Relaxed structures: Ti3TaRu3Co

In Ti3TaRu3Co, every Ta atom was replaced by Nb, Mo or W. Each began in the structure of Ti3TaRu3Co, and the atoms and the lattice relaxed within its symmetry.

Ti3TaRu3Co (P4mm), spin-polarized, relaxed in LDA (doubtful):
{"group": "P4mm", "cell": {"a": 3.029, "c": 11.969}, "sites": [["Co", "1b", 0.5, 0.5, 0.6205], ["Ru", "1b", 0.5, 0.5, 0.1263], ["Ru", "1b", 0.5, 0.5, 0.3786], ["Ru", "1b", 0.5, 0.5, 0.8753], ["Ta", "1a", 0, 0, 0.7416], ["Ti", "1a", 0, 0, 0.0022], ["Ti", "1a", 0, 0, 0.2531], ["Ti", "1a", 0, 0, 0.5025]]}

Ti3NbRu3Co (P4mm), spin-polarized, relaxed in LDA (doubtful):
{"group": "P4mm", "cell": {"a": 3.007, "c": 12.136}, "sites": [["Co", "1b", 0.5, 0.5, 0.6122], ["Nb", "1a", 0, 0, 0.7434], ["Ru", "1b", 0.5, 0.5, 0.1277], ["Ru", "1b", 0.5, 0.5, 0.3773], ["Ru", "1b", 0.5, 0.5, 0.8806], ["Ti", "1a", 0, 0, 0.0029], ["Ti", "1a", 0, 0, 0.2532], ["Ti", "1a", 0, 0, 0.5028]]}

Ti3MoRu3Co (P4mm), spin-polarized, unstable to distortion according to a learned potential, relaxed in LDA (doubtful):
{"group": "P4mm", "cell": {"a": 2.972, "c": 12.207}, "sites": [["Co", "1b", 0.5, 0.5, 0.6107], ["Mo", "1a", 0, 0, 0.7434], ["Ru", "1b", 0.5, 0.5, 0.1271], ["Ru", "1b", 0.5, 0.5, 0.3775], ["Ru", "1b", 0.5, 0.5, 0.8804], ["Ti", "1a", 0, 0, 0.0028], ["Ti", "1a", 0, 0, 0.2536], ["Ti", "1a", 0, 0, 0.5045]]}

Ti3WRu3Co (P4mm), spin-polarized, relaxed in LDA (doubtful):
{"group": "P4mm", "cell": {"a": 2.97, "c": 12.226}, "sites": [["Co", "1b", 0.5, 0.5, 0.6118], ["Ru", "1b", 0.5, 0.5, 0.1273], ["Ru", "1b", 0.5, 0.5, 0.3776], ["Ru", "1b", 0.5, 0.5, 0.8802], ["Ti", "1a", 0, 0, 0.0034], ["Ti", "1a", 0, 0, 0.2536], ["Ti", "1a", 0, 0, 0.5039], ["W", "1a", 0, 0, 0.7421]]}
